Relaxed structures: AgHS

Sheets with different numbers of (100) layers were taken from layered AgHS, stacked as in the bulk. Indices refer to the conventional cell of the ordered crystal (Aem2). Each sheet stands free in vacuum, and its atoms and in-plane lattice relaxed.

AgHS (Aem2), relaxed in r2SCAN+D3(BJ) (our DFT code):
{"group": "Aem2", "cell": {"a": 4.807, "b": 7.436, "c": 6.077}, "sites": [["Ag", "4a", 0, 0, 0.4944], ["H", "4c", 0.4112, 0.25, 0.1838], ["S", "4c", 0.3029, 0.25, 0.9769]]}

A sheet of AgHS (Aem2), 1 layer, relaxed in r2SCAN+D3(BJ) (our DFT code):
6
Lattice="4.1646 0.3849 0 -0.3785 4.1652 0 0 0 16.9046" pbc="T T F"
H 0.019 2.333 6.259
S 0.859 3.342 6.562
Ag 0.049 0.059 8.452
Ag 1.942 2.334 8.452
S 3.13 1.452 10.343
H 2.291 0.443 10.645

A sheet of AgHS (Aem2), 1 layer, relaxed in rVV10 (our DFT code):
6
Lattice="4.2553 0.4055 0 -0.3747 4.2581 0 0 0 16.9046" pbc="T T F"
H 0.034 2.395 6.249
S 0.882 3.414 6.543
Ag 0.048 0.058 8.452
Ag 1.988 2.389 8.452
S 3.197 1.487 10.362
H 2.349 0.469 10.656

A sheet of AgHS (Aem2), 1 layer, relaxed in HSE06+D3 (VASP):
6
Lattice="4.3876 0.4597 0 -0.3455 4.3981 0 0 0 16.9046" pbc="T T F"
H 0.097 2.523 6.294
S 0.927 3.521 6.632
Ag 0.025 0.03 8.452
Ag 2.046 2.459 8.452
S 3.293 1.551 10.273
H 2.463 0.554 10.611

A sheet of AgHS (Aem2), 2 layers, relaxed in r2SCAN+D3(BJ) (our DFT code):
12
Lattice="4.2299 0.3413 0 -0.4333 4.2215 0 0 0 21.7024" pbc="T T F"
H -0.06 2.299 5.745
S 0.783 3.312 6.018
Ag 0.047 0.021 7.89
Ag 1.91 2.332 7.89
S 3.22 1.499 9.699
H 2.413 0.529 10.186
H 0.081 2.469 11.517
S 0.889 3.439 12.003
Ag 0.012 0.05 13.812
Ag 1.946 2.302 13.812
S 3.115 1.372 15.684
H 2.271 0.359 15.958

A sheet of AgHS (Aem2), 2 layers, relaxed in rVV10 (our DFT code):
12
Lattice="4.3486 0.3436 0 -0.4526 4.3386 0 0 0 21.7024" pbc="T T F"
H -0.048 2.384 5.783
S 0.802 3.406 6.058
Ag 0.048 0.019 7.935
Ag 1.958 2.392 7.935
S 3.295 1.518 9.749
H 2.476 0.535 10.226
H 0.076 2.532 11.476
S 0.894 3.516 11.954
Ag 0.01 0.05 13.767
Ag 1.996 2.36 13.767
S 3.203 1.408 15.644
H 2.353 0.387 15.92

A sheet of AgHS (Aem2), 2 layers, relaxed in HSE06+D3 (VASP):
12
Lattice="4.573 0.2795 0 -0.5564 4.5476 0 0 0 21.7024" pbc="T T F"
H -0.045 2.554 6.082
S 0.784 3.55 6.424
Ag 1.987 2.45 8.157
Ag -0.516 4.533 8.157
S 3.412 1.492 9.795
H 2.618 0.538 10.32
H 0.053 2.672 11.383
S 0.847 3.626 11.908
Ag 4.552 0.316 13.545
Ag 2.048 2.399 13.545
S 3.349 1.416 15.278
H 2.519 0.42 15.621

A sheet of AgHS (Aem2), 4 layers, relaxed in r2SCAN+D3(BJ) (our DFT code):
24
Lattice="4.3322 0.2706 0 -0.5213 4.3092 0 0 0 31.2979" pbc="T T F"
H -0.11 2.336 4.989
S 0.732 3.347 5.278
Ag 1.885 2.328 7.106
Ag -0.48 4.296 7.106
S 3.249 1.437 8.838
H 2.447 0.472 9.35
H 0.01 2.48 10.547
S 0.819 3.452 11.032
Ag 0.026 0.029 12.799
Ag 1.929 2.321 12.799
S 3.237 1.422 14.564
H 2.425 0.447 15.038
H -0.001 2.466 16.26
S 0.81 3.441 16.734
Ag 0.024 0.031 18.499
Ag 1.931 2.319 18.499
S 3.246 1.433 20.266
H 2.437 0.46 20.75
H 0.02 2.492 21.948
S 0.822 3.456 22.46
Ag 4.312 0.309 24.192
Ag 1.947 2.277 24.192
S 3.158 1.328 26.02
H 2.317 0.317 26.308

A sheet of AgHS (Aem2), 4 layers, relaxed in rVV10 (our DFT code):
24
Lattice="4.4403 0.2796 0 -0.5321 4.4172 0 0 0 31.2979" pbc="T T F"
H -0.099 2.409 5.017
S 0.75 3.43 5.302
Ag 1.937 2.385 7.135
Ag -0.493 4.407 7.135
S 3.322 1.464 8.884
H 2.507 0.485 9.375
H 0.013 2.544 10.555
S 0.834 3.531 11.024
Ag 0.029 0.034 12.804
Ag 1.982 2.383 12.804
S 3.312 1.452 14.585
H 2.489 0.463 15.041
H 0.003 2.531 16.257
S 0.826 3.521 16.713
Ag 0.028 0.034 18.494
Ag 1.983 2.382 18.494
S 3.321 1.462 20.274
H 2.5 0.476 20.743
H 0.021 2.553 21.923
S 0.836 3.533 22.414
Ag 4.424 0.316 24.163
Ag 1.993 2.339 24.163
S 3.236 1.361 25.996
H 2.387 0.341 26.281
